Relaxed structures: KLiO8I2

In KLiO8I2 at 5 GPa, every I atom was replaced by Cl or Br. Each began in the structure of KLiO8I2, and the atoms and the lattice relaxed at 5 GPa within its symmetry.

KLiO8I2 (R-3m), at 5 GPa, relaxed in PBE+D3(BJ) (CP2K):
{"group": "R-3m", "cell": {"a": 5.586, "c": 18.922}, "sites": [["I", "6c", 0, 0, 0.27], ["K", "3b", 0, 0, 0.5], ["Li", "3a", 0, 0, 0], ["O", "6c", 0, 0, 0.3667], ["O", "18h", 0.0307, 0.5154, 0.575]]}

KLiO8Cl2 (R-3m), at 5 GPa, relaxed in PBEsol (VASP):
{"group": "R-3m", "cell": {"a": 5.112, "c": 17.975}, "sites": [["Cl", "6c", 0, 0, 0.2729], ["K", "3b", 0, 0, 0.5], ["Li", "3a", 0, 0, 0], ["O", "6c", 0, 0, 0.3528], ["O", "18h", 0.0236, 0.5118, 0.4209]]}

KLiO8Cl2 (R-3m), at 5 GPa, relaxed in PBE+D3(BJ) (CP2K):
{"group": "R-3m", "cell": {"a": 5.156, "c": 18.205}, "sites": [["Cl", "6c", 0, 0, 0.2722], ["K", "3b", 0, 0, 0.5], ["Li", "3a", 0, 0, 0], ["O", "6c", 0, 0, 0.3527], ["O", "18h", 0.0196, 0.5098, 0.4219]]}

KLiO8Br2 (R-3m), at 5 GPa, relaxed in PBEsol (VASP):
{"group": "R-3m", "cell": {"a": 5.312, "c": 18.498}, "sites": [["Br", "6c", 0, 0, 0.2725], ["K", "3b", 0, 0, 0.5], ["Li", "3a", 0, 0, 0], ["O", "6c", 0, 0, 0.3602], ["O", "18h", 0.0035, 0.5017, 0.5771]]}

KLiO8Br2 (R-3m), at 5 GPa, relaxed in PBE+D3(BJ) (CP2K):
{"group": "R-3m", "cell": {"a": 5.356, "c": 18.704}, "sites": [["Br", "6c", 0, 0, 0.2719], ["K", "3b", 0, 0, 0.5], ["Li", "3a", 0, 0, 0], ["O", "6c", 0, 0, 0.36], ["O", "18h", 0.0066, 0.5033, 0.5763]]}
